Relaxed structures: TaWAu

Films of TaWAu with (100) faces were cut to different thicknesses. Each has the bulk's composition, and bare surfaces. The in-plane lattice was held at the bulk's, and all atoms relaxed.

TaWAu (P4/nmm), relaxed in PBEsol:
{"group": "P4/nmm", "origin": 2, "cell": {"a": 3.29, "c": 9.21}, "sites": [["Au", "2c", 0.25, 0.25, 0.4151], ["Ta", "2c", 0.25, 0.25, 0.7486], ["W", "2c", 0.25, 0.25, 0.0821]]}

TaWAu (P4/nmm), relaxed in r2SCAN+SOC:
{"group": "P4/nmm", "origin": 2, "cell": {"a": 3.306, "c": 9.25}, "sites": [["Au", "2c", 0.25, 0.25, 0.4151], ["Ta", "2c", 0.25, 0.25, 0.7481], ["W", "2c", 0.25, 0.25, 0.0826]]}

The (100) surface of TaWAu (P4/nmm), 4.9 Å film, relaxed in r2SCAN:
9
Lattice="3.3073 0 0 0 9.2658 0 0 0 16.2896" pbc="T T F"
Au 0 3.733 6.269
Ta 0 6.93 6.819
W 0 0.863 6.924
Ta 1.654 2.587 8.145
Au 1.654 5.204 8.145
W 1.654 8.499 8.145
W 0 0.863 9.366
Ta 0 6.93 9.47
Au 0 3.733 10.02

The (100) surface of TaWAu (P4/nmm), 4.9 Å film, relaxed in PBEsol:
9
Lattice="3.2896 0 0 0 9.2097 0 0 0 16.2896" pbc="T T F"
Au 0 3.717 6.293
Ta 0 6.892 6.815
W 0 0.849 6.91
Ta 1.645 2.56 8.145
Au 1.645 5.174 8.145
W 1.645 8.451 8.145
W 0 0.849 9.38
Ta 0 6.892 9.475
Au 0 3.717 9.996

The (100) surface of TaWAu (P4/nmm), 4.9 Å film, relaxed in r2SCAN+SOC:
9
Lattice="3.3056 0 0 0 9.2497 0 0 0 16.2896" pbc="T T F"
Au 0 3.736 6.292
Ta 0 6.916 6.808
W 0 0.856 6.916
Ta 1.653 2.577 8.145
Au 1.653 5.2 8.145
W 1.653 8.481 8.145
W 0 0.856 9.374
Ta 0 6.916 9.482
Au 0 3.736 9.997

The (100) surface of TaWAu (P4/nmm), 6.6 Å film, relaxed in r2SCAN:
12
Lattice="3.3073 0 0 0 9.2658 0 0 0 17.9344" pbc="T T F"
Au 0 3.757 6.365
Ta 0 7.263 6.601
W 0 0.759 6.718
Ta 1.654 2.383 8.031
Au 1.654 5.427 8.02
W 1.654 8.489 8.17
W 0 0.777 9.764
Au 0 3.839 9.915
Ta 0 6.883 9.904
W 1.654 8.506 11.216
Ta 1.654 2.002 11.333
Au 1.654 5.508 11.57

The (100) surface of TaWAu (P4/nmm), 6.6 Å film, relaxed in PBEsol:
12
Lattice="3.2896 0 0 0 9.2097 0 0 0 17.9344" pbc="T T F"
Au 0 3.741 6.381
Ta 0 7.198 6.612
W 0 0.754 6.731
Ta 1.645 2.379 8.041
Au 1.645 5.383 8.027
W 1.645 8.432 8.173
W 0 0.777 9.761
Au 0 3.826 9.907
Ta 0 6.831 9.893
W 1.645 8.455 11.203
Ta 1.645 2.011 11.322
Au 1.645 5.468 11.553

The (100) surface of TaWAu (P4/nmm), 6.6 Å film, relaxed in r2SCAN+SOC:
12
Lattice="3.3056 0 0 0 9.2497 0 0 0 17.9344" pbc="T T F"
Au 0 3.756 6.385
Ta 0 7.216 6.606
W 0 0.758 6.729
Ta 1.653 2.39 8.044
Au 1.653 5.405 8.019
W 1.653 8.474 8.165
W 0 0.776 9.77
Au 0 3.844 9.915
Ta 0 6.86 9.89
W 1.653 8.491 11.206
Ta 1.653 2.033 11.328
Au 1.653 5.494 11.549

The (100) surface of TaWAu (P4/nmm), 8.2 Å film, relaxed in r2SCAN:
15
Lattice="3.3073 0 0 0 9.2658 0 0 0 19.5792" pbc="T T F"
Au 0 3.669 6.295
Ta 0 7.272 6.59
W 0 0.673 6.775
Au 1.654 5.383 7.942
Ta 1.654 2.378 8.028
W 1.654 8.479 8.253
W 0 0.804 9.79
Au 0 3.854 9.79
Ta 0 6.772 9.79
W 1.654 8.479 11.326
Ta 1.654 2.378 11.551
Au 1.654 5.383 11.637
W 0 0.673 12.804
Ta 0 7.272 12.989
Au 0 3.669 13.284

The (100) surface of TaWAu (P4/nmm), 8.2 Å film, relaxed in PBEsol:
15
Lattice="3.2896 0 0 0 9.2097 0 0 0 19.5792" pbc="T T F"
Au 0 3.67 6.327
Ta 0 7.209 6.601
W 0 0.667 6.792
Ta 1.645 2.371 8.041
Au 1.645 5.346 7.951
W 1.645 8.42 8.258
W 0 0.796 9.79
Au 0 3.838 9.79
Ta 0 6.73 9.79
W 1.645 8.42 11.321
Ta 1.645 2.371 11.539
Au 1.645 5.346 11.628
W 0 0.667 12.788
Ta 0 7.209 12.978
Au 0 3.67 13.252

The (100) surface of TaWAu (P4/nmm), 8.2 Å film, relaxed in r2SCAN+SOC:
15
Lattice="3.3056 0 0 0 9.2497 0 0 0 19.5792" pbc="T T F"
Au 0 3.681 6.322
Ta 0 7.238 6.592
W 0 0.672 6.771
Au 1.653 5.37 7.946
Ta 1.653 2.378 8.034
W 1.653 8.464 8.251
W 0 0.804 9.79
Au 0 3.852 9.79
Ta 0 6.76 9.79
W 1.653 8.464 11.329
Ta 1.653 2.378 11.545
Au 1.653 5.37 11.633
W 0 0.672 12.808
Ta 0 7.238 12.987
Au 0 3.681 13.257
